Relaxed structures: Sc2V3O8

Films of Sc2V3O8 with (100) faces were cut to different thicknesses. Each has the bulk's composition, and bare surfaces. Indices refer to the conventional cell of the ordered crystal (C2/m). The in-plane lattice was held at the bulk's, and all atoms relaxed.

The (100) surface of Sc2V3O8 (C2/m), 5.0 Å film, spin-polarized, relaxed in r2SCAN:
13
Lattice="5.7396 0 0 0 4.9332 0 0 0 17.6344" pbc="T T F"
Sc 0 3.103 6.984
O 0 1.342 7.688
O 2.87 1.52 7.743
O 1.52 3.975 7.687
O 4.22 3.975 7.687
V 1.506 0.656 8.817
V 4.233 0.656 8.817
V 2.87 3.123 8.817
O 1.52 2.27 9.947
O 4.22 2.27 9.947
O 2.87 4.725 9.892
O 0 4.903 9.946
Sc 0 3.143 10.65

The (100) surface of Sc2V3O8 (C2/m), 5.0 Å film, spin-polarized, relaxed in PBEsol:
13
Lattice="5.7249 0 0 0 4.845 0 0 0 17.6344" pbc="T T F"
Sc 0 3.074 6.912
O 0 1.314 7.624
O 1.501 3.894 7.702
O 4.224 3.894 7.702
O 2.862 1.443 7.779
V 1.434 0.644 8.817
V 4.291 0.644 8.817
V 2.862 3.067 8.817
O 1.501 2.24 9.933
O 4.224 2.24 9.933
O 2.862 4.691 9.855
O 0 4.819 10.01
Sc 0 3.059 10.722

The (100) surface of Sc2V3O8 (C2/m), 9.9 Å film, spin-polarized, relaxed in r2SCAN:
26
Lattice="5.7396 0 0 0 4.9332 0 0 0 22.6034" pbc="T T F"
Sc 0 3.072 7.007
O 0 1.272 7.604
O 1.553 3.944 7.624
O 4.186 3.944 7.624
O 2.87 1.487 7.898
V 1.395 0.551 8.798
V 4.344 0.551 8.798
V 2.87 3.14 8.834
O 0 4.716 9.861
O 1.511 2.187 9.99
O 4.229 2.187 9.99
O 2.87 4.744 9.955
Sc 0 3.061 11.104
Sc 2.87 1.374 11.5
O 1.359 2.248 12.613
O 4.381 2.248 12.613
O 0 4.624 12.648
O 2.87 4.652 12.742
V 0 1.294 13.769
V 1.474 3.884 13.805
V 4.265 3.884 13.805
O 0 2.948 14.706
O 1.316 0.491 14.979
O 4.423 0.491 14.979
O 2.87 3.162 15
Sc 2.87 1.362 15.596

The (100) surface of Sc2V3O8 (C2/m), 9.9 Å film, spin-polarized, relaxed in PBEsol:
26
Lattice="5.7249 0 0 0 4.845 0 0 0 22.6034" pbc="T T F"
Sc 0 3.031 6.924
O 0 1.26 7.616
O 1.53 3.856 7.646
O 4.195 3.856 7.646
O 2.862 1.422 7.904
V 1.376 0.547 8.811
V 4.349 0.547 8.811
V 2.862 3.085 8.832
O 0 4.638 9.882
O 1.509 2.163 9.991
O 4.216 2.163 9.991
O 2.862 4.681 9.96
Sc 0 3.001 11.128
Sc 2.862 1.354 11.475
O 1.353 2.193 12.612
O 4.372 2.193 12.612
O 0 4.519 12.643
O 2.862 4.562 12.721
V 0 1.27 13.771
V 1.487 3.809 13.793
V 4.238 3.809 13.793
O 0 2.933 14.699
O 1.332 0.499 14.958
O 4.393 0.499 14.958
O 2.862 3.096 14.987
Sc 2.862 1.325 15.679

The (100) surface of Sc2V3O8 (C2/m), 14.9 Å film, spin-polarized, relaxed in r2SCAN:
39
Lattice="5.7396 0 0 0 4.9332 0 0 0 27.5724" pbc="T T F"
Sc 0 3.09 6.996
O 0 1.289 7.595
O 1.55 3.955 7.628
O 4.189 3.955 7.628
O 2.87 1.501 7.894
V 1.391 0.568 8.795
V 4.349 0.568 8.795
V 2.87 3.147 8.835
O 0 4.74 9.874
O 2.87 4.757 9.941
O 1.515 2.203 9.995
O 4.225 2.203 9.995
Sc 0 3.078 11.109
Sc 2.87 1.342 11.492
O 1.338 2.201 12.604
O 4.401 2.201 12.604
O 0 4.545 12.723
O 2.87 4.61 12.693
V 0 1.312 13.786
V 1.542 3.779 13.786
V 4.198 3.779 13.786
O 0 3.012 14.85
O 2.87 2.948 14.879
O 1.338 0.423 14.969
O 4.401 0.423 14.969
Sc 2.87 1.283 16.08
Sc 0 4.479 16.463
O 1.515 0.421 17.578
O 4.225 0.421 17.578
O 2.87 2.8 17.632
O 0 2.818 17.699
V 2.87 4.41 18.737
V 1.391 2.056 18.778
V 4.349 2.056 18.778
O 2.87 1.123 19.679
O 1.55 3.603 19.945
O 4.189 3.603 19.945
O 0 1.335 19.977
Sc 0 4.468 20.576

The (100) surface of Sc2V3O8 (C2/m), 14.9 Å film, spin-polarized, relaxed in PBEsol:
39
Lattice="5.7249 0 0 0 4.845 0 0 0 27.5724" pbc="T T F"
Sc 0 3.031 6.918
O 0 1.26 7.614
O 1.527 3.854 7.65
O 4.198 3.854 7.65
O 2.862 1.421 7.903
V 1.374 0.55 8.81
V 4.351 0.55 8.81
V 2.862 3.083 8.832
O 0 4.652 9.898
O 1.512 2.166 9.988
O 4.213 2.166 9.988
O 2.862 4.678 9.958
Sc 0 3.009 11.126
Sc 2.862 1.326 11.47
O 1.336 2.157 12.589
O 4.389 2.157 12.589
O 0 4.47 12.721
O 2.862 4.538 12.719
V 0 1.289 13.786
V 1.533 3.711 13.786
V 4.191 3.711 13.786
O 2.862 2.885 14.853
O 0 2.952 14.852
O 1.336 0.421 14.983
O 4.389 0.421 14.983
Sc 2.862 1.252 16.103
Sc 0 4.413 16.447
O 1.512 0.412 17.584
O 4.213 0.412 17.584
O 2.862 2.744 17.615
O 0 2.77 17.674
V 2.862 4.339 18.74
V 1.374 2.027 18.763
V 4.351 2.027 18.763
O 2.862 1.157 19.669
O 1.527 3.568 19.922
O 4.198 3.568 19.922
O 0 1.317 19.959
Sc 0 4.391 20.654
